Relaxed structures: MgCdHgZnTe4

In MgCdHgZnTe4, every Te atom was replaced by S or Se. Each began in the structure of MgCdHgZnTe4, and the atoms and the lattice relaxed within its symmetry.

MgCdHgZnS4 (Pm), relaxed in HSE06 (our DFT code):
{"group": "Pm", "cell": {"a": 5.724, "b": 4.041, "c": 8.093, "beta": 90.0}, "sites": [["Cd", "1a", 0.0012, 0, 0.7561], ["Hg", "1a", 0.9982, 0, 0.2443], ["Mg", "1b", 0.5023, 0.5, 0.5001], ["S", "1a", 0.7198, 0, 0.9987], ["S", "1a", 0.7412, 0, 0.5021], ["S", "1b", 0.2688, 0.5, 0.7563], ["S", "1b", 0.2715, 0.5, 0.2431], ["Zn", "1b", 0.497, 0.5, 0.9994]]}

MgCdHgZnS4 (Pm), relaxed in r2SCAN (our DFT code):
{"group": "Pm", "cell": {"a": 5.725, "b": 4.028, "c": 8.073, "beta": 90.02}, "sites": [["Cd", "1a", 0.9988, 0, 0.7572], ["Hg", "1a", 0.0021, 0, 0.2425], ["Mg", "1b", 0.4972, 0.5, 0.5006], ["S", "1a", 0.2582, 0, 0.5027], ["S", "1a", 0.2838, 0, 0.998], ["S", "1b", 0.7259, 0.5, 0.2423], ["S", "1b", 0.7304, 0.5, 0.7575], ["Zn", "1b", 0.5036, 0.5, 0.9993]]}

MgCdHgZnSe4 (Pm), relaxed in HSE06 (our DFT code):
{"group": "Pm", "cell": {"a": 5.984, "b": 4.238, "c": 8.484, "beta": 90.01}, "sites": [["Cd", "1a", 0.999, 0, 0.7563], ["Hg", "1a", 0.0015, 0, 0.2433], ["Mg", "1b", 0.4972, 0.5, 0.5003], ["Se", "1a", 0.2557, 0, 0.5017], ["Se", "1a", 0.2788, 0, 0.9987], ["Se", "1b", 0.7311, 0.5, 0.2431], ["Se", "1b", 0.7333, 0.5, 0.7568], ["Zn", "1b", 0.5033, 0.5, 0.9997]]}

MgCdHgZnSe4 (Pm), relaxed in PBEsol (our DFT code):
{"group": "Pm", "cell": {"a": 5.925, "b": 4.205, "c": 8.429, "beta": 90.02}, "sites": [["Cd", "1a", 0.9994, 0, 0.7578], ["Hg", "1a", 0.0016, 0, 0.2417], ["Mg", "1b", 0.4973, 0.5, 0.5007], ["Se", "1a", 0.2525, 0, 0.5022], ["Se", "1a", 0.2818, 0, 0.9983], ["Se", "1b", 0.73, 0.5, 0.2413], ["Se", "1b", 0.734, 0.5, 0.7587], ["Zn", "1b", 0.5035, 0.5, 0.9994]]}

MgCdHgZnSe4 (Pm), relaxed in r2SCAN (our DFT code):
{"group": "Pm", "cell": {"a": 5.979, "b": 4.225, "c": 8.463, "beta": 90.03}, "sites": [["Cd", "1a", 0.999, 0, 0.7572], ["Hg", "1a", 0.0017, 0, 0.2415], ["Mg", "1b", 0.4965, 0.5, 0.5009], ["Se", "1a", 0.2553, 0, 0.5023], ["Se", "1a", 0.2822, 0, 0.998], ["Se", "1b", 0.7286, 0.5, 0.2427], ["Se", "1b", 0.7326, 0.5, 0.7578], ["Zn", "1b", 0.5041, 0.5, 0.9997]]}

MgCdHgZnSe4 (Pm), relaxed in optB88-vdW (CP2K):
{"group": "Pm", "cell": {"a": 6.039, "b": 4.273, "c": 8.57, "beta": 90.01}, "sites": [["Cd", "1a", 0.002, 0, 0.7551], ["Hg", "1a", 0.9979, 0, 0.2457], ["Mg", "1b", 0.4977, 0.5, 0.5003], ["Se", "1a", 0.7216, 0, 0.9972], ["Se", "1a", 0.7373, 0, 0.5037], ["Se", "1b", 0.2689, 0.5, 0.7563], ["Se", "1b", 0.2747, 0.5, 0.2427], ["Zn", "1b", 0.4998, 0.5, 0.9989]]}
